Computed properties of Ba3HfSn2S9 (Cmmm)

This crystal was modelled from Pb3HfTi2O9 (Cmmm; itself made from PbTiO3 by substitution) by replacing O by S, then replacing Ti by Sn, then replacing Pb by Ba.

Structure relaxed by r2SCAN in the program VASP. Also run on that structure: LDA (Quantum ESPRESSO). Relaxed separately: PBEsol (VASP) and the machine-learned potential PET-OMat-S.

Computing times, on virtual CPUs of a shared server
Method | k-points | One run
r2SCAN (VASP) | 5×5×6 | not given
r2SCAN (GPAW) | 5×5×6 | 36 min on 8 CPUs
PBEsol (VASP) | 5×5×6 | not given
revTPSS (VASP) | 5×5×6 | not given
PET-OMat-S | n/a | under 1 s on 1 CPU
One run is the wall time to compute the 15-atom cell from scratch, at fixed geometry with those k-points, plus any analysis of its bands, orbitals and charges, which differs between methods.

A machine-learned potential finds that this structure, once disturbed, distorts and gains at least 53 meV per atom. The density of states is a broadened average over interpolated bands, and can be 20% or more from the value at the Fermi level itself. The orbitals' densities at the program's own Fermi level add up to more than the r2SCAN density of states. Two such values in three are over 10% too low, and some by half. The formation energy's elemental references include the S8 molecule.

data_Ba3HfSn2S9
_symmetry_space_group_name_H-M 'Cmmm'
_symmetry_Int_Tables_number 65
_cell_length_a 7.089
_cell_length_b 21.355
_cell_length_c 5.013
_cell_angle_alpha 90
_cell_angle_beta 90
_cell_angle_gamma 90
loop_
_atom_site_label
_atom_site_fract_x
_atom_site_fract_y
_atom_site_fract_z
S1 0.2501 0.0819 0.5
S2 0 0.1717 0
S3 0.25 0.25 0.5
S4 0 0.5 0
Sn1 0 0.1646 0.5
Hf1 0 0.5 0.5
Ba1 0 0 0
Ba2 0 0.3295 0

Property | r2SCAN | PBEsol | PET-OMat-S | LDA
Formation energy (eV/atom) | −1.474 | −1.291 | −1.225 | n/a
Volume per atom (Å³) | 25.30 | 24.76 | 25.95 | n/a
Density of states within 0.4 eV of E_F (states/eV per atom) | 0.20 | 0.22 | n/a | 0.26

It has no band gap in r2SCAN, and the states at the Fermi level are mainly S p.

At 0 K, PET-OMat-S finds it unstable, with imaginary vibration at the zone centre (down to 84i cm⁻¹).